Relaxed structures: SnO2

Films of SnO2 with (001) faces were cut to different thicknesses. Each has the bulk's composition, and bare surfaces. The in-plane lattice was held at the bulk's, and all atoms relaxed.

SnO2 (Fd-3m), relaxed in LDA (CP2K):
{"group": "Fd-3m", "origin": 2, "cell": {"a": 8.845}, "sites": [["O", "32e", 0.0158, 0.0158, 0.2342], ["Sn", "16c", 0, 0, 0]]}

The (001) surface of SnO2 (Fd-3m), 4.5 Å film, relaxed in r2SCAN (VASP):
12
Lattice="6.3243 0 0 0 6.3243 0 0 0 15.5159" pbc="T T F"
O 1.331 3.162 6.459
O 4.993 3.162 6.459
O 1.311 0 6.699
O 5.013 0 6.699
Sn 0 1.683 6.744
Sn 0 4.642 6.744
Sn 1.683 0 8.772
Sn 4.642 0 8.772
O 0 1.311 8.817
O 0 5.013 8.817
O 3.162 1.331 9.057
O 3.162 4.993 9.057

The (001) surface of SnO2 (Fd-3m), 4.5 Å film, relaxed in PBEsol (VASP):
12
Lattice="6.3284 0 0 0 6.3284 0 0 0 15.5159" pbc="T T F"
O 1.34 3.164 6.458
O 4.988 3.164 6.458
O 1.32 0 6.688
O 5.008 0 6.688
Sn 0 1.685 6.747
Sn 0 4.643 6.747
Sn 1.685 0 8.769
Sn 4.643 0 8.769
O 0 1.32 8.828
O 0 5.008 8.828
O 3.164 1.34 9.058
O 3.164 4.988 9.058

The (001) surface of SnO2 (Fd-3m), 4.5 Å film, relaxed in LDA (CP2K):
12
Lattice="6.2545 0 0 0 6.2545 0 0 0 15.5159" pbc="T T F"
O 1.325 3.127 6.472
O 4.93 3.127 6.472
O 1.303 0 6.703
O 4.952 0 6.703
Sn 0 1.671 6.756
Sn 0 4.583 6.756
Sn 1.671 0 8.76
Sn 4.583 0 8.76
O 0 1.303 8.813
O 0 4.952 8.813
O 3.127 1.325 9.044
O 3.127 4.93 9.044

The (001) surface of SnO2 (Fd-3m), 6.7 Å film, relaxed in r2SCAN (VASP):
18
Lattice="6.3243 0 0 0 6.3243 0 0 0 17.7534" pbc="T T F"
O 1.331 3.162 6.441
O 4.994 3.162 6.441
Sn 0 1.681 6.734
Sn 0 4.643 6.734
O 1.318 0 6.76
O 5.006 0 6.76
O 0 1.364 8.796
O 0 4.96 8.796
Sn 1.581 0 8.877
Sn 4.743 0 8.877
O 3.162 1.364 8.957
O 3.162 4.96 8.957
O 1.844 0 10.993
O 4.48 0 10.993
Sn 3.162 1.681 11.02
Sn 3.162 4.643 11.02
O 1.832 3.162 11.313
O 4.493 3.162 11.313

The (001) surface of SnO2 (Fd-3m), 6.7 Å film, relaxed in PBEsol (VASP):
18
Lattice="6.3284 0 0 0 6.3284 0 0 0 17.7534" pbc="T T F"
O 1.339 3.164 6.435
O 4.989 3.164 6.435
Sn 0 1.684 6.736
Sn 0 4.645 6.736
O 1.327 0 6.751
O 5.001 0 6.751
O 0 1.375 8.807
O 0 4.953 8.807
Sn 1.582 0 8.877
Sn 4.746 0 8.877
O 3.164 1.375 8.947
O 3.164 4.953 8.947
O 1.837 0 11.002
O 4.492 0 11.002
Sn 3.164 1.684 11.018
Sn 3.164 4.645 11.018
O 1.825 3.164 11.319
O 4.503 3.164 11.319

The (001) surface of SnO2 (Fd-3m), 6.7 Å film, relaxed in LDA (CP2K):
18
Lattice="6.2545 0 0 0 6.2545 0 0 0 17.7534" pbc="T T F"
O 1.324 3.127 6.467
O 4.931 3.127 6.467
O 1.31 0 6.779
O 4.945 0 6.779
Sn 0 1.671 6.762
Sn 0 4.583 6.762
O 0 1.356 8.807
O 0 4.898 8.807
Sn 1.564 0 8.877
Sn 4.691 0 8.877
O 3.127 1.356 8.947
O 3.127 4.898 8.947
O 1.817 0 10.975
O 4.437 0 10.975
Sn 3.127 1.671 10.992
Sn 3.127 4.583 10.992
O 1.803 3.127 11.287
O 4.451 3.127 11.287

The (001) surface of SnO2 (Fd-3m), 9.0 Å film, relaxed in r2SCAN (VASP):
24
Lattice="6.3243 0 0 0 6.3243 0 0 0 19.9909" pbc="T T F"
O 1.331 3.162 6.433
O 4.994 3.162 6.433
Sn 0 1.682 6.73
Sn 0 4.642 6.73
O 1.321 0 6.757
O 5.003 0 6.757
O 0 1.364 8.787
O 0 4.96 8.787
Sn 1.584 0 8.873
Sn 4.741 0 8.873
O 3.162 1.368 9.016
O 3.162 4.957 9.016
O 1.795 0 10.975
O 4.53 0 10.975
Sn 3.162 1.578 11.118
Sn 3.162 4.746 11.118
O 1.798 3.162 11.204
O 4.526 3.162 11.204
O 3.162 1.841 13.234
O 3.162 4.483 13.234
Sn 1.48 3.162 13.261
Sn 4.844 3.162 13.261
O 0 1.831 13.558
O 0 4.493 13.558

The (001) surface of SnO2 (Fd-3m), 9.0 Å film, relaxed in PBEsol (VASP):
24
Lattice="6.3284 0 0 0 6.3284 0 0 0 19.9909" pbc="T T F"
O 1.339 3.164 6.427
O 4.989 3.164 6.427
O 1.331 0 6.748
O 4.997 0 6.748
Sn 0 1.685 6.733
Sn 0 4.644 6.733
O 0 1.375 8.798
O 0 4.953 8.798
Sn 1.585 0 8.873
Sn 4.744 0 8.873
O 3.164 1.379 9.007
O 3.164 4.95 9.007
O 1.785 0 10.984
O 4.543 0 10.984
Sn 3.164 1.579 11.118
Sn 3.164 4.749 11.118
O 1.789 3.164 11.193
O 4.54 3.164 11.193
O 3.164 1.833 13.242
O 3.164 4.495 13.242
Sn 1.48 3.164 13.258
Sn 4.849 3.164 13.258
O 0 1.825 13.564
O 0 4.503 13.564

The (001) surface of SnO2 (Fd-3m), 9.0 Å film, relaxed in LDA (CP2K):
24
Lattice="6.2545 0 0 0 6.2545 0 0 0 19.9909" pbc="T T F"
O 1.324 3.127 6.475
O 4.93 3.127 6.475
O 1.314 0 6.791
O 4.941 0 6.791
Sn 0 1.672 6.775
Sn 0 4.582 6.775
O 0 1.357 8.812
O 0 4.898 8.812
Sn 1.565 0 8.889
Sn 4.689 0 8.889
O 3.127 1.36 9.02
O 3.127 4.895 9.02
O 1.768 0 10.971
O 4.487 0 10.971
Sn 3.127 1.562 11.102
Sn 3.127 4.692 11.102
O 1.771 3.127 11.179
O 4.484 3.127 11.179
O 3.127 1.814 13.2
Sn 1.455 3.127 13.216
Sn 4.8 3.127 13.216
O 3.127 4.441 13.2
O 0 1.803 13.515
O 0 4.452 13.515

The (001) surface of SnO2 (Fd-3m), 11.2 Å film, relaxed in r2SCAN (VASP):
30
Lattice="6.3243 0 0 0 6.3243 0 0 0 22.2284" pbc="T T F"
O 1.331 3.162 6.429
O 4.994 3.162 6.429
Sn 0 1.682 6.728
Sn 0 4.642 6.728
O 1.322 0 6.756
O 5.002 0 6.756
O 0 1.366 8.784
O 0 4.959 8.784
Sn 1.583 0 8.873
Sn 4.741 0 8.873
O 3.162 1.372 9.014
O 3.162 4.952 9.014
O 1.794 0 10.967
O 4.53 0 10.967
Sn 3.162 1.581 11.114
Sn 3.162 4.743 11.114
O 1.794 3.162 11.262
O 4.53 3.162 11.262
O 3.162 1.79 13.215
O 3.162 4.534 13.215
O 0 1.797 13.444
Sn 1.583 3.162 13.356
Sn 4.741 3.162 13.356
O 0 4.528 13.444
Sn 0 1.48 15.5
O 1.322 3.162 15.473
O 5.002 3.162 15.473
Sn 0 4.844 15.5
O 1.331 0 15.799
O 4.994 0 15.799

The (001) surface of SnO2 (Fd-3m), 11.2 Å film, relaxed in PBEsol (VASP):
30
Lattice="6.3284 0 0 0 6.3284 0 0 0 22.2284" pbc="T T F"
O 1.339 3.164 6.425
O 4.989 3.164 6.425
O 1.331 0 6.747
O 4.997 0 6.747
Sn 0 1.685 6.73
Sn 0 4.644 6.73
O 0 1.377 8.794
O 0 4.952 8.794
Sn 1.584 0 8.873
Sn 4.744 0 8.873
O 3.164 1.383 9.005
O 3.164 4.945 9.005
O 1.785 0 10.975
O 4.543 0 10.975
Sn 3.164 1.582 11.114
Sn 3.164 4.746 11.114
O 1.785 3.164 11.254
O 4.543 3.164 11.254
O 3.164 1.781 13.224
O 3.164 4.547 13.224
O 0 1.788 13.434
Sn 1.584 3.164 13.356
Sn 4.744 3.164 13.356
O 0 4.541 13.434
Sn 0 1.48 15.498
O 1.331 3.164 15.481
O 4.997 3.164 15.481
Sn 0 4.849 15.498
O 1.339 0 15.804
O 4.989 0 15.804

The (001) surface of SnO2 (Fd-3m), 11.2 Å film, relaxed in LDA (CP2K):
30
Lattice="6.2545 0 0 0 6.2545 0 0 0 22.2284" pbc="T T F"
O 1.324 3.127 6.487
O 4.93 3.127 6.487
O 1.314 0 6.806
O 4.941 0 6.806
Sn 0 1.673 6.788
Sn 0 4.582 6.788
O 0 1.358 8.826
O 0 4.897 8.826
Sn 1.564 0 8.904
Sn 4.69 0 8.904
O 3.127 1.364 9.033
O 3.127 4.891 9.033
O 1.767 0 10.978
O 4.487 0 10.978
Sn 3.127 1.564 11.114
Sn 3.127 4.691 11.114
O 1.767 3.127 11.25
O 4.487 3.127 11.25
O 3.127 1.763 13.195
O 3.127 4.491 13.195
Sn 1.564 3.127 13.325
Sn 4.69 3.127 13.325
O 0 1.769 13.403
O 0 4.485 13.403
Sn 0 1.455 15.44
O 1.314 3.127 15.423
O 4.941 3.127 15.423
Sn 0 4.8 15.44
O 1.324 0 15.742
O 4.93 0 15.742
